Computed properties of Pb3Si (P-6m2)

This crystal was built from Ge3Si (P-6m2; itself made from Ge by substitution) by replacing Ge by Pb.

Structure relaxed by PBEsol in the program GPAW. Relaxed separately: r2SCAN (VASP).

Computing times, on virtual CPUs of a shared Intel Xeon server
Method | k-points | One run
PBEsol (GPAW) | 9×9×3 | 2.1 min on 2 CPUs
r2SCAN (VASP) | 9×9×3 | not given
One run is the wall time to compute the 8-atom cell from scratch, at fixed geometry with those k-points, plus any analysis of its bands, orbitals and charges, which differs between methods.

An atom moved by 0.9 Å as the cell relaxed, so its bonds may not be those that it was built with. The cell's proportions changed by 105% as it relaxed. A machine-learned potential finds that this structure, once disturbed, distorts and gains at least 183 meV per atom. The density of states is a broadened average over interpolated bands, and can be 20% or more from the value at the Fermi level itself.

The crystal is hexagonal (P-6m2). Its primitive cell in POSCAR format:
Pb3Si
1.0
0 2.9022 1.6756
0 -2.9022 1.6756
22.6201 0 0
Si Pb
2 6
Direct
0 0 0.4472
0 0 0.5528
0.3333 0.6667 0.6567
0 0 0.9268
0.3333 0.6667 0.8026
0 0 0.0732
0.3333 0.6667 0.1974
0.3333 0.6667 0.3433

Formation energy (eV/atom): PBEsol gives 0.308, r2SCAN gives 0.366
Volume per atom (Å³): PBEsol gives 27.50, r2SCAN gives 28.81
Density of states at E_F (states/eV per atom): PBEsol gives 0.59, r2SCAN gives 0.54

It has no band gap in PBEsol, and the states at the Fermi level are mainly Pb p and Si p. The machine-learned potential PET-MAD-S 1.6 has no result, as it relaxes the crystal to another structure.

In PBEsol it is unstable against its elements.